Relaxed structures: Ca3In

Biaxial strain was applied to Ca3In in the (111) plane. Positive strain is tensile. The atoms and the rest of the lattice relaxed, so that the only stress is the imposed one.

Ca3In (Fm-3m), unstable to distortion according to a learned potential, relaxed in PBEsol:
{"group": "Fm-3m", "cell": {"a": 7.929}, "sites": [["Ca", "4b", 0, 0, 0.5], ["Ca", "8c", 0.25, 0.25, 0.25], ["In", "4a", 0, 0, 0]]}

Ca3In (Fm-3m), -0.75% biaxial strain in the (111) plane, relaxed in PBEsol:
{"group": "R-3m", "cell": {"a": 5.565, "c": 13.766}, "sites": [["Ca", "3b", 0, 0, 0.5], ["Ca", "6c", 0, 0, 0.2507], ["In", "3a", 0, 0, 0]]}

Ca3In (Fm-3m), +0.75% biaxial strain in the (111) plane, relaxed in PBEsol:
{"group": "R-3m", "cell": {"a": 5.649, "c": 13.703}, "sites": [["Ca", "3b", 0, 0, 0.5], ["Ca", "6c", 0, 0, 0.2493], ["In", "3a", 0, 0, 0]]}

Ca3In (Fm-3m), +1.5% biaxial strain in the (111) plane, relaxed in PBEsol:
{"group": "R-3m", "cell": {"a": 5.691, "c": 13.676}, "sites": [["Ca", "3b", 0, 0, 0.5], ["Ca", "6c", 0, 0, 0.2487], ["In", "3a", 0, 0, 0]]}

Ca3In (Fm-3m), +1.5% biaxial strain in the (111) plane, other dimensions held, relaxed in PBEsol:
{"group": "R-3m", "cell": {"a": 5.691, "c": 13.733}, "sites": [["Ca", "3b", 0, 0, 0.5], ["Ca", "6c", 0, 0, 0.2489], ["In", "3a", 0, 0, 0]]}
